IrSnO4 (Cmmm)

The starting structure is that of IrO2 (P4_2/mnm), with half of the Ir replaced by Sn in one ordered arrangement.

Method
PBE: plane-wave DFT (VASP), gave the structure
SevenNet-l3i5: machine-learned potential, relaxed for itself

Computing times, on virtual CPUs of a shared server
Method | k-points | One run
PBE (VASP) | 8×8×12 | 2.8 min on 2 CPUs
SevenNet-l3i5 | n/a | under 1 s on 1 CPU
One run is the wall time to compute the 6-atom cell from scratch, at fixed geometry with those k-points, plus any analysis of its bands, orbitals and charges, which differs between methods.

The density of states is a broadened average over interpolated bands, and can be 20% or more from the value at the Fermi level itself. PBE often misses the gap of magnetic compounds like this one. The spins were started parallel, and another order may lie lower.

Structure
The crystal is orthorhombic (Cmmm). Its primitive cell in fractional coordinates:
a, b, c = 4.702, 4.702, 3.231 Å; α, β, γ = 90°, 90°, 90.21°
O 0.3176 0.6824 0
O 0.8028 0.8028 0.5
O 0.6824 0.3176 0
O 0.1972 0.1972 0.5
Sn 0 0 0
Ir 0.5 0.5 0.5

Properties
Formation energy (eV/atom): PBE gives −1.130, SevenNet-l3i5 gives −1.153
Spin moment per atom (μB): PBE gives 0.09
Volume per atom (Å³): PBE gives 11.91, SevenNet-l3i5 gives 11.90
Bulk modulus (GPa): SevenNet-l3i5 gives 211
Density of states at E_F (states/eV per atom): PBE gives 0.45
Highest phonon at Γ (cm⁻¹): PBE gives 727, SevenNet-l3i5 gives 740

It has no band gap in PBE, and the states at the Fermi level are mainly Ir d and O p.

Stability
At 0 K, PBE finds no imaginary vibration at the zone centre.